Computed properties of HfIrNiSi3 (R3m)

This crystal was built from HfCoNiSi3 (R3m; itself made from CoSi2 by substitution) by replacing Co by Ir.

Method
The geometry is from r2SCAN (VASP, 450 eV cutoff) under symmetry constraints. Values from the machine-learned potential PET-OMat-S follow a separate relaxation.

Computing times, on virtual CPUs of a shared Intel Xeon server
Method | k-points | One run
r2SCAN (VASP) | 10×10×10 | not given
OFR2 (VASP) | 10×10×10 | not given
PET-OMat-S | n/a | under 1 s on 1 CPU
PBEsol+DMFT (w2dynamics) | 10×10×10 | 8.1 min on 8 CPUs
One run is the wall time to compute the 6-atom cell from scratch, at fixed geometry with those k-points, plus any analysis of its bands, orbitals and charges, which differs between methods. DMFT's k-points and times are for primitive cells, which can have fewer atoms, and one run covers its bands and all the iterations of its loop.

The properties listed below are for a state with no moment on Ni. The density of states is a broadened average over interpolated bands, and can be 20% or more from the value at the Fermi level itself.

Properties
Property | Method and value
Formation energy (eV/atom) | r2SCAN gives −0.634, PET-OMat-S gives −0.607
Volume per atom (Å³) | r2SCAN gives 15.64, PET-OMat-S gives 15.87
Bulk modulus (GPa) | PET-OMat-S gives 163
Density of states within 0.4 eV of E_F (states/eV per atom) | r2SCAN gives 0.27

It has no band gap in r2SCAN. Dynamical mean-field theory (PBEsol+DMFT in w2dynamics; U = 8.5 eV and J = 0.93 eV on Ni d) describes the paramagnet at 600 K. Such results depend on U and J. The paramagnet is a Fermi liquid. It has a mass enhancement of 1.0 and no large unscreened d moment.

Stability
At 0 K, PET-OMat-S finds no imaginary vibration in a supercell of 24 atoms.

Structure
The crystal is trigonal, R3m (No. 160, hexagonal axes), with a = 3.972 Å, c = 20.603 Å. Its sites are Si 3a (0, 0, 0.6249), 3a (0, 0, 0.3818), 3a (0, 0, 0.1243); Ir 3a (0, 0, 0.0030); Ni 3a (0, 0, 0.4928); Hf 3a (0, 0, 0.8731).